HfTiSnSiO8 (Pmmm)

This crystal was derived from HfGe2SiO8 (Pmmm; itself made from GeO2 by substitution) by replacing 50% of the Ge by Sn in an ordered pattern, then replacing Ge by Ti.

PBEsol: plane-wave DFT (GPAW), gave the structure
PBE+U: local-orbital DFT (SIESTA; U = 3 eV on Ti 3d), at the PBEsol geometry
MACE-MPA-0: machine-learned potential, relaxed for itself

Computing times, on virtual CPUs of a shared server
Method | k-points | One run
PBEsol (GPAW) | 8×4×4 | 3 min on 4 CPUs
PBE+U (SIESTA) | 8×4×4 | not given
MACE-MPA-0 | n/a | under 1 s on 1 CPU
One run is the wall time to compute the 12-atom cell from scratch, at fixed geometry with those k-points, plus any analysis of its bands, orbitals and charges, which differs between methods.

A machine-learned potential finds that this structure, once disturbed, distorts and gains at least 20 meV per atom.

The crystal is orthorhombic, Pmmm (No. 47), with a = 3.013 Å, b = 6.580 Å, c = 6.594 Å. Its sites are O 2m (0, 0.325, 0), 2t (1/2, 1/2, 0.293), 2n (0, 0.207, 1/2), 2s (1/2, 0, 0.195); Si 1f (1/2, 1/2, 0); Sn 1a (0, 0, 0); Ti 1g (0, 1/2, 1/2); Hf 1d (1/2, 0, 1/2). Hf has 6 O at 2.01 to 2.03 Å; Ti has 6 O at 1.92 to 2.03 Å; Si has 6 O at 1.90 to 1.93 Å.

Property | Method and value
Band gap (eV) | PBEsol gives 1.41, PBE+U gives 1.75
Formation energy (eV/atom) | PBEsol gives −2.607, MACE-MPA-0 gives −2.716
Volume per atom (Å³) | PBEsol gives 10.90, MACE-MPA-0 gives 11.12
Bulk modulus (GPa) | MACE-MPA-0 gives 211
Harmonic-mean electron mass (m_e) | PBEsol gives 0.809
Harmonic-mean hole mass (m_e) | PBEsol gives 2.17

In PBEsol the gap is direct; the valence edge is mainly O p; the conduction edge is mainly Ti d.

At 0 K, MACE-MPA-0 finds it unstable, with imaginary vibration at the zone centre (down to 227i cm⁻¹).